Relaxed structures: Ba2GaTaO6

Biaxial strain was applied to Ba2GaTaO6 in the (100) plane. Positive strain is tensile. The atoms and the rest of the lattice relaxed, so that the only stress is the imposed one.

Ba2GaTaO6 (P4/mmm), -1.2% biaxial strain in the (100) plane, relaxed in PBEsol (doubtful):
{"group": "Pmmm", "cell": {"a": 3.96, "b": 4.039, "c": 8.054}, "sites": [["Ba", "2q", 0, 0, 0.274], ["Ga", "1h", 0.5, 0.5, 0.5], ["O", "1b", 0.5, 0, 0], ["O", "1d", 0.5, 0, 0.5], ["O", "1e", 0, 0.5, 0], ["O", "1g", 0, 0.5, 0.5], ["O", "2t", 0.5, 0.5, 0.2421], ["Ta", "1f", 0.5, 0.5, 0]]}

Ba2GaTaO6 (P4/mmm), +1.2% biaxial strain in the (100) plane, relaxed in PBEsol (doubtful):
{"group": "Pmmm", "cell": {"a": 3.98, "b": 4.056, "c": 8.25}, "sites": [["Ba", "2s", 0.5, 0, 0.2744], ["Ga", "1g", 0, 0.5, 0.5], ["O", "1a", 0, 0, 0], ["O", "1c", 0, 0, 0.5], ["O", "1f", 0.5, 0.5, 0], ["O", "1h", 0.5, 0.5, 0.5], ["O", "2r", 0, 0.5, 0.2386], ["Ta", "1e", 0, 0.5, 0]]}

Ba2GaTaO6 (P4/mmm), +2.4% biaxial strain in the (100) plane, relaxed in PBEsol (doubtful):
{"group": "Pmmm", "cell": {"a": 3.954, "b": 4.104, "c": 8.347}, "sites": [["Ba", "2s", 0.5, 0, 0.2744], ["Ga", "1g", 0, 0.5, 0.5], ["O", "1a", 0, 0, 0], ["O", "1c", 0, 0, 0.5], ["O", "1f", 0.5, 0.5, 0], ["O", "1h", 0.5, 0.5, 0.5], ["O", "2r", 0, 0.5, 0.2367], ["Ta", "1e", 0, 0.5, 0]]}

Ba2GaTaO6 (P4/mmm), +2.4% biaxial strain in the (100) plane, other dimensions held, relaxed in PBEsol (doubtful):
{"group": "Pmmm", "cell": {"a": 4.008, "b": 4.104, "c": 8.347}, "sites": [["Ba", "2s", 0.5, 0, 0.2745], ["Ga", "1g", 0, 0.5, 0.5], ["O", "1a", 0, 0, 0], ["O", "1c", 0, 0, 0.5], ["O", "1f", 0.5, 0.5, 0], ["O", "1h", 0.5, 0.5, 0.5], ["O", "2r", 0, 0.5, 0.2365], ["Ta", "1e", 0, 0.5, 0]]}
